Trigonal Hf2VN3 from first principles

Hf2VN3 was derived from Hf2ZrN3 (P-3m1; itself made from HfN by substitution) by replacing Zr by V.

How was it computed?
PBE: plane-wave DFT (Quantum ESPRESSO), gave the structure
PET-MAD-S 1.6: machine-learned potential, relaxed for itself

Computing times, on virtual CPUs of a shared server
Method | k-points | One run
PBE (Quantum ESPRESSO) | 14×14×5 | 1.8 min on 2 CPUs
TPSS (VASP) | 14×14×5 | not given
PET-MAD-S 1.6 | n/a | under 1 s on 1 CPU
One run is the wall time to compute the 6-atom cell from scratch, at fixed geometry with those k-points, plus any analysis of its bands, orbitals and charges, which differs between methods.

The properties listed below are for a state without spin. A further run found that under PBE a magnetic state lies lower, so the missing moment comes from the set-up and isn't that functional's prediction. The density of states is a broadened average over interpolated bands, and can be 20% or more from the value at the Fermi level itself.

What does the calculation predict?
Method | Formation energy (eV/atom) | Volume per atom (Å³) | Bulk modulus (GPa) | Density of states at E_F (states/eV per atom)
PBE | −1.449 | 10.79 | n/a | 0.49
PET-MAD-S 1.6 | −1.685 | 10.68 | 248 | n/a

It has no band gap in PBE, and the states at the Fermi level are mainly V d and Hf d.

What is known of its stability?
At 0 K, PET-MAD-S 1.6 finds it unstable, with imaginary vibration in a supercell of 24 atoms (down to 181i cm⁻¹).

Where are the atoms?
Trigonal, P-3m1 (No. 164), with a = 3.157 Å, c = 7.497 Å
N 1b (0, 0, 1/2), 2d (1/3, 2/3, 0.154)
V 1a (0, 0, 0)
Hf 2d (2/3, 1/3, 0.319)